Relaxed structures: WMo2N3

The Mo and W atoms of WMo2N3 were arranged in different patterns on the sites that they share. All patterns used one cell of 12 atoms with 6 of these sites, and the atoms and the lattice relaxed.

WMo2N3 (P-6m2), unstable to distortion according to a learned potential, relaxed in r2SCAN (VASP):
{"group": "P-6m2", "cell": {"a": 2.849, "c": 17.155}, "sites": [["Mo", "2g", 0, 0, 0.2519], ["Mo", "2g", 0, 0, 0.4173], ["N", "1c", "1/3", "2/3", 0], ["N", "1f", "2/3", "1/3", 0.5], ["N", "2h", "1/3", "2/3", 0.3341], ["N", "2i", "2/3", "1/3", 0.1667], ["W", "2g", 0, 0, 0.0846]]}

WMo2N3 (P63/mmc), unstable to distortion according to a learned potential, relaxed in r2SCAN (VASP):
{"group": "P6_3/mmc", "cell": {"a": 2.849, "c": 17.156}, "sites": [["Mo", "4e", 0, 0, 0.1674], ["N", "2c", "1/3", "2/3", 0.25], ["N", "4f", "1/3", "2/3", 0.5826], ["W", "2a", 0, 0, 0]]}

WMo2N3 (P-3m1), unstable to distortion according to a learned potential, relaxed in r2SCAN (VASP):
{"group": "P-3m1", "cell": {"a": 2.849, "c": 17.155}, "sites": [["Mo", "1a", 0, 0, 0], ["Mo", "1b", 0, 0, 0.5], ["Mo", "2c", 0, 0, 0.1653], ["N", "2d", "1/3", "2/3", 0.0831], ["N", "2d", "1/3", "2/3", 0.4157], ["N", "2d", "1/3", "2/3", 0.7497], ["W", "2c", 0, 0, 0.3328]]}
